Magnetic moments of LaGd3O4Cl4 (Amm2)

The starting structure is Materials Project mp-1222917.

VASP relaxed the atoms and the lattice in PBE+U, with PBE PAW potentials (O, Cl, La, Gd), a 520 eV cutoff, Gaussian smearing of 0.05 eV, U = 6 eV on Gd f and 6×3×2 k-points along the computed cell's own vectors. The spins are collinear and spin–orbit coupling is left out, so no moment has an orbital part. An atom's moment is the part within a sphere round it, so the atoms' moments needn't add up to the cell's. In a test, a search of spin orders like the one below ended with antiparallel spins for three in four known antiferromagnets, and with parallel ones for seven in eight ferromagnets.

Computing times, on virtual CPUs of a shared Intel Xeon server
Method | k-points | Work | Runs | Total CPU time
PBE+U (VASP) | 6×3×2 | 1 cell of 24 atoms, relaxed | 9 | 31 h
A total includes any relaxation, mostly from another method's geometry, and further runs for band edges, spin states, other properties or references, whose cells and meshes can differ.

The PBE+U formation energy is against the pure elements, each relaxed by the same method. It includes the fitted corrections of Wang et al. (2021) that the Materials Project uses: −0.687 eV for each O and −0.614 eV for each Cl. In a test on known compounds, such values lay typically 0.05 eV per atom from measured enthalpies, and over 0.18 in one case of ten. It doesn't show whether the crystal is stable against other compounds.

Net spin moment of the 24-atom cell: PBE+U gives 0.00 μB
Formation energy: PBE+U gives −3.508 eV/atom
Volume: PBE+U gives 18.41 Å³ per atom

In PBE+U the state given has antiparallel spins that cancel, and a gap at the computed k-points. Its spins started with sizes of 7 μB on Gd. The cell was doubled to hold this order. The crystal was first relaxed from a start with parallel spins, and two other patterns of signs were then tried at that geometry. The lower lay 1 meV per atom of Gd below the first state, so it was relaxed in its turn and is the one given. The first had parallel spins, with a net moment of 42.00 μB for this cell. So small a difference leaves the true order open. The relaxation kept the symmetry of the atoms and their starting spins. Any distortions of under 0.02 Å were then averaged out.

The crystal is orthorhombic (Amm2). Its 24-atom cell in POSCAR format:
LaGd3O4Cl4
1.0
4.0128 0 0
0 4.0121 6.8595
0 -12.0362 6.8595
O Cl La Gd
8 8 2 6
Direct
0.5 0.1218 0.3739
0.5 0.3734 0.1245
0 0.2494 0.2472
0 0.4956 0.0011
0.5 0.6218 0.8739
0.5 0.8734 0.6245
0 0.7494 0.7472
0 0.9956 0.5011
0 0.0989 0.033
0 0.8485 0.2828
0.5 0.5329 0.3399
0.5 0.7762 0.0965
0 0.5989 0.533
0 0.3485 0.7828
0.5 0.0329 0.8399
0.5 0.2762 0.5965
0 0.2593 0.4198
0 0.7593 0.9198
0 0.4977 0.1659
0.5 0.8732 0.4578
0.5 0.1232 0.2077
0 0.9977 0.6659
0.5 0.3732 0.9578
0.5 0.6232 0.7077

Spin moments in μB, in the same order of atoms:
PBE+U: 0.00 0.00 0.01 0.01 0.00 0.00 −0.01 −0.01 0.01 0.00 −0.01 0.00 −0.01 0.00 0.01 0.00 0.00 0.00 6.84 6.84 −6.84 −6.84 −6.84 6.84